Relaxed structures: RuPtInSb

Biaxial strain was applied to RuPtInSb in the (001) plane. Positive strain is tensile. Indices refer to the conventional cell of the ordered crystal (Cm). The atoms and the rest of the lattice relaxed, so that the only stress is the imposed one.

RuPtInSb (Cm), relaxed in PBE (VASP):
{"group": "Cm", "cell": {"a": 13.026, "b": 4.324, "c": 5.629, "beta": 95.82}, "sites": [["In", "2a", 0.0675, 0.5, 0.2611], ["In", "2a", 0.4302, 0, 0.7484], ["Pt", "2a", 0.2033, 0, 0.3135], ["Pt", "2a", 0.4954, 0.5, 0.4969], ["Ru", "2a", 0.0031, 0, 0.997], ["Ru", "2a", 0.3, 0.5, 0.6966], ["Sb", "2a", 0.1804, 0, 0.7953], ["Sb", "2a", 0.3201, 0.5, 0.1912]]}

RuPtInSb (Cm), -1.2% biaxial strain in the (001) plane, relaxed in r2SCAN (VASP):
{"group": "Cm", "cell": {"a": 12.798, "b": 4.227, "c": 5.653, "beta": 95.52}, "sites": [["In", "2a", 0.0686, 0.5, 0.2519], ["In", "2a", 0.4331, 0, 0.7406], ["Pt", "2a", 0.0044, 0, 0.5034], ["Pt", "2a", 0.2961, 0.5, 0.6845], ["Ru", "2a", 0.2009, 0, 0.3014], ["Ru", "2a", 0.4971, 0.5, 0.0035], ["Sb", "2a", 0.1797, 0, 0.8087], ["Sb", "2a", 0.3201, 0.5, 0.206]]}

RuPtInSb (Cm), -1.2% biaxial strain in the (001) plane, relaxed in PBE (VASP):
{"group": "Cm", "cell": {"a": 12.869, "b": 4.272, "c": 5.685, "beta": 95.89}, "sites": [["In", "2a", 0.0673, 0.5, 0.2609], ["In", "2a", 0.4309, 0, 0.7471], ["Pt", "2a", 0.2045, 0, 0.3172], ["Pt", "2a", 0.4956, 0.5, 0.497], ["Ru", "2a", 0.0028, 0, 0.9967], ["Ru", "2a", 0.2988, 0.5, 0.696], ["Sb", "2a", 0.1802, 0, 0.796], ["Sb", "2a", 0.3199, 0.5, 0.1891]]}

RuPtInSb (Cm), +1.2% biaxial strain in the (001) plane, relaxed in r2SCAN (VASP):
{"group": "Cm", "cell": {"a": 13.109, "b": 4.33, "c": 5.55, "beta": 95.4}, "sites": [["In", "2a", 0.0675, 0.5, 0.2594], ["In", "2a", 0.4302, 0, 0.7505], ["Pt", "2a", 0.2015, 0, 0.3097], ["Pt", "2a", 0.4947, 0.5, 0.4953], ["Ru", "2a", 0.0038, 0, 0.9963], ["Ru", "2a", 0.3016, 0.5, 0.7005], ["Sb", "2a", 0.1804, 0, 0.7932], ["Sb", "2a", 0.3204, 0.5, 0.1951]]}

RuPtInSb (Cm), +1.2% biaxial strain in the (001) plane, relaxed in PBE (VASP):
{"group": "Cm", "cell": {"a": 13.182, "b": 4.376, "c": 5.581, "beta": 95.83}, "sites": [["In", "2a", 0.0706, 0.5, 0.2507], ["In", "2a", 0.4321, 0, 0.7388], ["Pt", "2a", 0.0051, 0, 0.5039], ["Pt", "2a", 0.2978, 0.5, 0.6886], ["Ru", "2a", 0.1987, 0, 0.3025], ["Ru", "2a", 0.4964, 0.5, 0.0032], ["Sb", "2a", 0.1798, 0, 0.8071], ["Sb", "2a", 0.3195, 0.5, 0.2051]]}

RuPtInSb (Cm), +2.4% biaxial strain in the (001) plane, relaxed in r2SCAN (VASP):
{"group": "Cm", "cell": {"a": 13.265, "b": 4.381, "c": 5.506, "beta": 95.48}, "sites": [["In", "2a", 0.0704, 0.5, 0.2488], ["In", "2a", 0.4322, 0, 0.7411], ["Pt", "2a", 0.0066, 0, 0.5073], ["Pt", "2a", 0.2996, 0.5, 0.6907], ["Ru", "2a", 0.197, 0, 0.2969], ["Ru", "2a", 0.4948, 0.5, 0.0054], ["Sb", "2a", 0.18, 0, 0.8032], ["Sb", "2a", 0.3194, 0.5, 0.2065]]}

RuPtInSb (Cm), +2.4% biaxial strain in the (001) plane, relaxed in PBE (VASP):
{"group": "Cm", "cell": {"a": 13.338, "b": 4.428, "c": 5.537, "beta": 95.97}, "sites": [["In", "2a", 0.0684, 0.5, 0.261], ["In", "2a", 0.4287, 0, 0.7499], ["Pt", "2a", 0.2013, 0, 0.3107], ["Pt", "2a", 0.4937, 0.5, 0.4939], ["Ru", "2a", 0.0048, 0, 0.9956], ["Ru", "2a", 0.3026, 0.5, 0.6997], ["Sb", "2a", 0.1805, 0, 0.795], ["Sb", "2a", 0.3199, 0.5, 0.1944]]}

RuPtInSb (Cm), +2.4% biaxial strain in the (001) plane, other dimensions held, relaxed in r2SCAN (VASP):
{"group": "Cm", "cell": {"a": 13.264, "b": 4.381, "c": 5.599, "beta": 95.55}, "sites": [["In", "2a", 0.0666, 0.5, 0.2577], ["In", "2a", 0.4309, 0, 0.751], ["Pt", "2a", 0.1997, 0, 0.3103], ["Pt", "2a", 0.4931, 0.5, 0.492], ["Ru", "2a", 0.0057, 0, 0.9936], ["Ru", "2a", 0.3038, 0.5, 0.7069], ["Sb", "2a", 0.1806, 0, 0.7912], ["Sb", "2a", 0.3197, 0.5, 0.1973]]}

RuPtInSb (Cm), +2.4% biaxial strain in the (001) plane, other dimensions held, relaxed in PBE (VASP):
{"group": "Cm", "cell": {"a": 13.338, "b": 4.428, "c": 5.631, "beta": 95.96}, "sites": [["In", "2a", 0.0672, 0.5, 0.2593], ["In", "2a", 0.4299, 0, 0.7498], ["Pt", "2a", 0.2005, 0, 0.3118], ["Pt", "2a", 0.4934, 0.5, 0.4931], ["Ru", "2a", 0.0053, 0, 0.9944], ["Ru", "2a", 0.3035, 0.5, 0.7036], ["Sb", "2a", 0.1806, 0, 0.7929], ["Sb", "2a", 0.3196, 0.5, 0.195]]}
